Relaxed structures: NiCu3

Films of NiCu3 with (010) faces were cut to different thicknesses. Each has the bulk's composition, and bare surfaces. Indices refer to the conventional cell of the ordered crystal (C2/m). On the cubic axes of the simpler crystal in which Ni and Cu aren't told apart, (010) is of the type {110}. The in-plane lattice was held at the bulk's, and all atoms relaxed.

NiCu3 (C2/m), relaxed in PBEsol (VASP):
{"group": "C2/m", "cell": {"a": 8.289, "b": 2.504, "c": 4.326, "beta": 100.18}, "sites": [["Cu", "2c", 0, 0, 0.5], ["Cu", "4i", 0.2484, 0, 0.2474], ["Ni", "2b", 0, 0.5, 0]]}

The (010) surface of NiCu3 (C2/m), 3.8 Å film, spin-polarized, relaxed in PBEsol (VASP):
12
Lattice="4.3261 0.0005 0 -1.4656 8.1579 0 0 0 15.5092" pbc="T T F"
Cu 2.919 2.053 6.547
Cu 1.43 4.079 6.546
Cu -0.059 6.105 6.547
Ni 0 0 6.631
Cu 2.163 0 7.755
Cu 0.747 2.053 7.755
Ni -0.733 4.079 7.755
Cu 2.114 6.105 7.755
Ni 0 0 8.878
Cu 2.919 2.053 8.962
Cu 1.43 4.079 8.963
Cu -0.059 6.105 8.962

The (010) surface of NiCu3 (C2/m), 5.0 Å film, relaxed in PBEsol (VASP):
16
Lattice="4.3261 0.0005 0 -1.4656 8.1579 0 0 0 16.7638" pbc="T T F"
Ni 0 0 6.634
Cu 2.909 2.068 6.574
Cu 1.43 4.079 6.585
Cu -0.049 6.09 6.574
Cu 2.163 0 7.696
Cu 0.721 2.041 7.705
Cu 2.139 6.118 7.705
Ni -0.733 4.079 7.772
Ni 0 0 8.991
Cu 2.872 2.039 9.059
Cu 1.43 4.079 9.068
Cu -0.012 6.12 9.059
Ni -0.733 4.079 10.13
Cu 2.163 0 10.179
Cu 0.684 2.011 10.19
Cu 2.176 6.147 10.19

The (010) surface of NiCu3 (C2/m), 6.3 Å film, relaxed in PBEsol (VASP):
20
Lattice="4.3261 0.0005 0 -1.4656 8.1579 0 0 0 18.0184" pbc="T T F"
Cu 2.913 2.055 6.557
Cu 1.43 4.079 6.555
Cu -0.053 6.104 6.557
Ni 0 0 6.669
Cu 2.163 0 7.728
Cu 0.737 2.045 7.714
Ni -0.733 4.079 7.734
Cu 2.124 6.113 7.714
Ni 0 0 9.009
Cu 2.915 2.053 9.009
Cu 1.43 4.079 9.009
Cu -0.054 6.105 9.009
Cu 2.163 0 10.29
Cu 0.737 2.045 10.304
Ni -0.733 4.079 10.284
Cu 2.124 6.113 10.304
Ni 0 0 11.35
Cu 2.913 2.055 11.461
Cu 1.43 4.079 11.463
Cu -0.053 6.104 11.461

The (010) surface of NiCu3 (C2/m), 7.5 Å film, relaxed in PBEsol (VASP):
24
Lattice="4.3261 0.0005 0 -1.4656 8.1579 0 0 0 19.273" pbc="T T F"
Ni 0 0 6.641
Cu 2.912 2.065 6.561
Cu 1.43 4.079 6.573
Cu -0.052 6.093 6.561
Cu 2.163 0 7.716
Cu 0.727 2.041 7.713
Cu 2.134 6.118 7.713
Ni -0.733 4.079 7.773
Ni 0 0 8.996
Cu 2.893 2.05 9.022
Cu 1.43 4.079 9.032
Cu -0.032 6.109 9.022
Cu 2.163 0 10.241
Cu 0.701 2.03 10.251
Ni -0.733 4.079 10.277
Cu 2.16 6.129 10.251
Ni 0 0 11.5
Cu 2.866 2.039 11.56
Cu 1.43 4.079 11.557
Cu -0.006 6.12 11.56
Ni -0.733 4.079 12.632
Cu 2.163 0 12.7
Cu 0.681 2.014 12.712
Cu 2.18 6.144 12.712
